Relaxed structures: AlAs

The outermost plane of Al on both faces of a (001) film of AlAs was replaced by B, Ga or In. The film has 6 atoms in its cell. They relaxed, at the in-plane lattice that an earlier step gave it.

A (001) film of AlAs, about 8 Å thick, relaxed in PBEsol (VASP):
6
Lattice="3.7165 0 0 0 3.7165 0 0 0 18.2548" pbc="T T F"
As 1.858 1.858 6.409
Al 0 0 6.611
As 0 0 9.127
Al 1.858 1.858 9.127
Al 0 0 11.644
As 1.858 1.858 11.845

A (001) film of AlAs, about 8 Å thick, with B for the outermost Al, relaxed in PBEsol (VASP):
6
Lattice="3.7165 0 0 0 3.7165 0 0 0 18.4464" pbc="T T F"
As 1.858 1.858 6.746
B 0 0 7.095
As 0 0 9.223
Al 1.858 1.858 9.223
B 0 0 11.352
As 1.858 1.858 11.7

A (001) film of AlAs, about 8 Å thick, with Ga for the outermost Al, relaxed in PBEsol (VASP):
6
Lattice="3.7165 0 0 0 3.7165 0 0 0 18.4464" pbc="T T F"
As 1.858 1.858 6.549
Ga 0 0 6.629
As 0 0 9.223
Al 1.858 1.858 9.223
Ga 0 0 11.818
As 1.858 1.858 11.897

A (001) film of AlAs, about 8 Å thick, with In for the outermost Al, relaxed in PBEsol (VASP):
6
Lattice="3.7165 0 0 0 3.7165 0 0 0 18.4464" pbc="T T F"
In 0 0 6.462
As 1.858 1.858 6.458
As 0 0 9.223
Al 1.858 1.858 9.223
In 0 0 11.985
As 1.858 1.858 11.988
